Relaxed structures: TaNb2W3

In TaNb2W3, every Nb atom was replaced by Al, Ti or Hf. Each began in the structure of TaNb2W3, and the atoms and the lattice relaxed within its symmetry.

TaNb2W3 (P4/mmm), relaxed in LDA (VASP):
{"group": "P4/mmm", "cell": {"a": 3.187, "c": 9.584}, "sites": [["Nb", "2g", 0, 0, 0.3333], ["Ta", "1a", 0, 0, 0], ["W", "1d", 0.5, 0.5, 0.5], ["W", "2h", 0.5, 0.5, 0.1671]]}

TaNb2W3 (P4/mmm), relaxed in OFR2 (VASP):
{"group": "P4/mmm", "cell": {"a": 3.214, "c": 9.632}, "sites": [["Nb", "2g", 0, 0, 0.3332], ["Ta", "1a", 0, 0, 0], ["W", "1d", 0.5, 0.5, 0.5], ["W", "2h", 0.5, 0.5, 0.1671]]}

TaAl2W3 (P4/mmm), unstable to distortion according to a learned potential, relaxed in PBEsol (our DFT code):
{"group": "P4/mmm", "cell": {"a": 3.31, "c": 8.519}, "sites": [["Al", "2g", 0, 0, 0.3389], ["Ta", "1a", 0, 0, 0], ["W", "1d", 0.5, 0.5, 0.5], ["W", "2h", 0.5, 0.5, 0.1785]]}

TaAl2W3 (P4/mmm), unstable to distortion according to a learned potential, relaxed in LDA (VASP):
{"group": "P4/mmm", "cell": {"a": 3.294, "c": 8.471}, "sites": [["Al", "2g", 0, 0, 0.3392], ["Ta", "1a", 0, 0, 0], ["W", "1d", 0.5, 0.5, 0.5], ["W", "2h", 0.5, 0.5, 0.1785]]}

TaAl2W3 (P4/mmm), unstable to distortion according to a learned potential, relaxed in TPSS (VASP):
{"group": "P4/mmm", "cell": {"a": 3.321, "c": 8.59}, "sites": [["Al", "2g", 0, 0, 0.3388], ["Ta", "1a", 0, 0, 0], ["W", "1d", 0.5, 0.5, 0.5], ["W", "2h", 0.5, 0.5, 0.1786]]}

TaAl2W3 (P4/mmm), unstable to distortion according to a learned potential, relaxed in OFR2 (VASP):
{"group": "P4/mmm", "cell": {"a": 3.314, "c": 8.518}, "sites": [["Al", "2g", 0, 0, 0.3391], ["Ta", "1a", 0, 0, 0], ["W", "1d", 0.5, 0.5, 0.5], ["W", "2h", 0.5, 0.5, 0.179]]}

TaAl2W3 (P4/mmm), unstable to distortion according to a learned potential, relaxed in HSE06 (our DFT code):
{"group": "P4/mmm", "cell": {"a": 3.33, "c": 8.492}, "sites": [["Al", "2g", 0, 0, 0.3384], ["Ta", "1a", 0, 0, 0], ["W", "1d", 0.5, 0.5, 0.5], ["W", "2h", 0.5, 0.5, 0.1805]]}

TaTi2W3 (P4/mmm), relaxed in LDA (VASP):
{"group": "P4/mmm", "cell": {"a": 3.152, "c": 9.381}, "sites": [["Ta", "1a", 0, 0, 0], ["Ti", "2g", 0, 0, 0.3363], ["W", "1d", 0.5, 0.5, 0.5], ["W", "2h", 0.5, 0.5, 0.1708]]}

TaTi2W3 (P4/mmm), relaxed in TPSS (VASP):
{"group": "P4/mmm", "cell": {"a": 3.193, "c": 9.517}, "sites": [["Ta", "1a", 0, 0, 0], ["Ti", "2g", 0, 0, 0.3358], ["W", "1d", 0.5, 0.5, 0.5], ["W", "2h", 0.5, 0.5, 0.1703]]}

TaTi2W3 (P4/mmm), relaxed in OFR2 (VASP):
{"group": "P4/mmm", "cell": {"a": 3.184, "c": 9.475}, "sites": [["Ta", "1a", 0, 0, 0], ["Ti", "2g", 0, 0, 0.3359], ["W", "1d", 0.5, 0.5, 0.5], ["W", "2h", 0.5, 0.5, 0.1695]]}

TaTi2W3 (P4/mmm), relaxed in HSE06 (our DFT code):
{"group": "P4/mmm", "cell": {"a": 3.205, "c": 9.422}, "sites": [["Ta", "1a", 0, 0, 0], ["Ti", "2g", 0, 0, 0.3366], ["W", "1d", 0.5, 0.5, 0.5], ["W", "2h", 0.5, 0.5, 0.1696]]}

TaHf2W3 (P4/mmm), relaxed in PBEsol (our DFT code):
{"group": "P4/mmm", "cell": {"a": 3.248, "c": 9.913}, "sites": [["Hf", "2g", 0, 0, 0.3312], ["Ta", "1a", 0, 0, 0], ["W", "1d", 0.5, 0.5, 0.5], ["W", "2h", 0.5, 0.5, 0.1571]]}

TaHf2W3 (P4/mmm), relaxed in LDA (VASP):
{"group": "P4/mmm", "cell": {"a": 3.225, "c": 9.834}, "sites": [["Hf", "2g", 0, 0, 0.3315], ["Ta", "1a", 0, 0, 0], ["W", "1d", 0.5, 0.5, 0.5], ["W", "2h", 0.5, 0.5, 0.1583]]}

TaHf2W3 (P4/mmm), relaxed in TPSS (VASP):
{"group": "P4/mmm", "cell": {"a": 3.267, "c": 9.972}, "sites": [["Hf", "2g", 0, 0, 0.3311], ["Ta", "1a", 0, 0, 0], ["W", "1d", 0.5, 0.5, 0.5], ["W", "2h", 0.5, 0.5, 0.1572]]}

TaHf2W3 (P4/mmm), relaxed in OFR2 (VASP):
{"group": "P4/mmm", "cell": {"a": 3.252, "c": 9.943}, "sites": [["Hf", "2g", 0, 0, 0.3312], ["Ta", "1a", 0, 0, 0], ["W", "1d", 0.5, 0.5, 0.5], ["W", "2h", 0.5, 0.5, 0.1568]]}

TaHf2W3 (P4/mmm), relaxed in HSE06 (our DFT code):
{"group": "P4/mmm", "cell": {"a": 3.269, "c": 10.018}, "sites": [["Hf", "2g", 0, 0, 0.3307], ["Ta", "1a", 0, 0, 0], ["W", "1d", 0.5, 0.5, 0.5], ["W", "2h", 0.5, 0.5, 0.1542]]}

TaHf2W3 (P4/mmm), held on the lattice of TaNb2W3, relaxed in r2SCAN (our DFT code):
{"group": "P4/mmm", "cell": {"a": 3.229, "c": 9.67}, "sites": [["Hf", "2g", 0, 0, 0.3318], ["Ta", "1a", 0, 0, 0], ["W", "1d", 0.5, 0.5, 0.5], ["W", "2h", 0.5, 0.5, 0.1586]]}

TaHf2W3 (P4/mmm), held on the lattice of TaNb2W3, relaxed in PBEsol (our DFT code):
{"group": "P4/mmm", "cell": {"a": 3.207, "c": 9.618}, "sites": [["Hf", "2g", 0, 0, 0.3319], ["Ta", "1a", 0, 0, 0], ["W", "1d", 0.5, 0.5, 0.5], ["W", "2h", 0.5, 0.5, 0.1596]]}

TaHf2W3 (P4/mmm), held on the lattice of TaNb2W3, relaxed in LDA (VASP):
{"group": "P4/mmm", "cell": {"a": 3.187, "c": 9.584}, "sites": [["Hf", "2g", 0, 0, 0.3321], ["Ta", "1a", 0, 0, 0], ["W", "1d", 0.5, 0.5, 0.5], ["W", "2h", 0.5, 0.5, 0.1603]]}

TaHf2W3 (P4/mmm), held on the lattice of TaNb2W3, relaxed in TPSS (VASP):
{"group": "P4/mmm", "cell": {"a": 3.228, "c": 9.673}, "sites": [["Hf", "2g", 0, 0, 0.3318], ["Ta", "1a", 0, 0, 0], ["W", "1d", 0.5, 0.5, 0.5], ["W", "2h", 0.5, 0.5, 0.1597]]}

TaHf2W3 (P4/mmm), held on the lattice of TaNb2W3, relaxed in OFR2 (VASP):
{"group": "P4/mmm", "cell": {"a": 3.214, "c": 9.632}, "sites": [["Hf", "2g", 0, 0, 0.3319], ["Ta", "1a", 0, 0, 0], ["W", "1d", 0.5, 0.5, 0.5], ["W", "2h", 0.5, 0.5, 0.1594]]}

TaHf2W3 (P4/mmm), held on the lattice of TaNb2W3, relaxed in HSE06 (our DFT code):
{"group": "P4/mmm", "cell": {"a": 3.225, "c": 9.66}, "sites": [["Hf", "2g", 0, 0, 0.3319], ["Ta", "1a", 0, 0, 0], ["W", "1d", 0.5, 0.5, 0.5], ["W", "2h", 0.5, 0.5, 0.1579]]}
